Relaxed structures: AlB5As6

Hydrostatic pressure was applied to AlB5As6. The atoms and the lattice relaxed at each pressure.

AlB5As6 (Amm2), unstable to distortion according to a learned potential, relaxed in PBE+D3(BJ) (VASP):
{"group": "Amm2", "cell": {"a": 7.036, "b": 3.458, "c": 18.361}, "sites": [["Al", "2a", 0, 0, 0.329], ["As", "2a", 0, 0, 0.2059], ["As", "2a", 0, 0, 0.5547], ["As", "2a", 0, 0, 0.904], ["As", "2b", 0.5, 0, 0.1121], ["As", "2b", 0.5, 0, 0.4457], ["As", "2b", 0.5, 0, 0.7788], ["B", "2a", 0, 0, 0.0069], ["B", "2a", 0, 0, 0.6582], ["B", "2b", 0.5, 0, 0.0016], ["B", "2b", 0.5, 0, 0.3352], ["B", "2b", 0.5, 0, 0.6679]]}
